Pb3MgHg2Te6 (Cmmm)

This crystal was built from Pb3SnHg2Te6 (Cmmm; itself made from PbTe by substitution) by replacing Sn by Mg.

How was it computed?
The geometry is from r2SCAN (VASP, 500 eV cutoff) under symmetry constraints. Values from PBEsol (GPAW) and the machine-learned potential MACE-MPA-0 follow a separate relaxation.

Computing times, on virtual CPUs of a shared Intel Xeon server
Method | k-points | One run
r2SCAN (VASP) | 6×6×5 | not given
r2SCAN (GPAW) | 6×6×5 | 10 min on 8 CPUs
PBEsol (GPAW) | 6×6×5 | 3.1 min on 8 CPUs
MACE-MPA-0 | n/a | under 1 s on 1 CPU
One run is the wall time to compute the 12-atom cell from scratch, at fixed geometry with those k-points, plus any analysis of its bands, orbitals and charges, which differs between methods.

A machine-learned potential finds that this structure, once disturbed, distorts and gains at least 21 meV per atom. The density of states is a broadened average over interpolated bands, and can be 20% or more from the value at the Fermi level itself.

Where are the atoms?
data_Pb3MgHg2Te6
_symmetry_space_group_name_H-M 'Cmmm'
_symmetry_Int_Tables_number 65
_cell_length_a 6.371
_cell_length_b 18.609
_cell_length_c 6.373
_cell_angle_alpha 90
_cell_angle_beta 90
_cell_angle_gamma 90
loop_
_atom_site_label
_atom_site_fract_x
_atom_site_fract_y
_atom_site_fract_z
Mg1 0 0.5 0.5
Te1 0 0.1736 0
Te2 0 0.3449 0.5
Te3 0 0.5 0
Te4 0 0 0.5
Hg1 0 0.3372 0
Pb1 0 0.1699 0.5
Pb2 0 0 0

What does the calculation predict?
Property | Method and value
Formation energy (eV/atom) | r2SCAN gives −0.391, PBEsol gives −0.305, MACE-MPA-0 gives −0.335
Volume per atom (Å³) | r2SCAN gives 31.48, PBEsol gives 30.06, MACE-MPA-0 gives 32.34
Bulk modulus (GPa) | MACE-MPA-0 gives 37
Density of states within 0.4 eV of E_F (states/eV per atom) | r2SCAN gives 0.27, PBEsol gives 0.29

It has no band gap in r2SCAN, and the states at the Fermi level are mainly Te p.

What is known of its stability?
At 0 K, MACE-MPA-0 finds it unstable, with imaginary vibration at the zone centre (down to 70i cm⁻¹).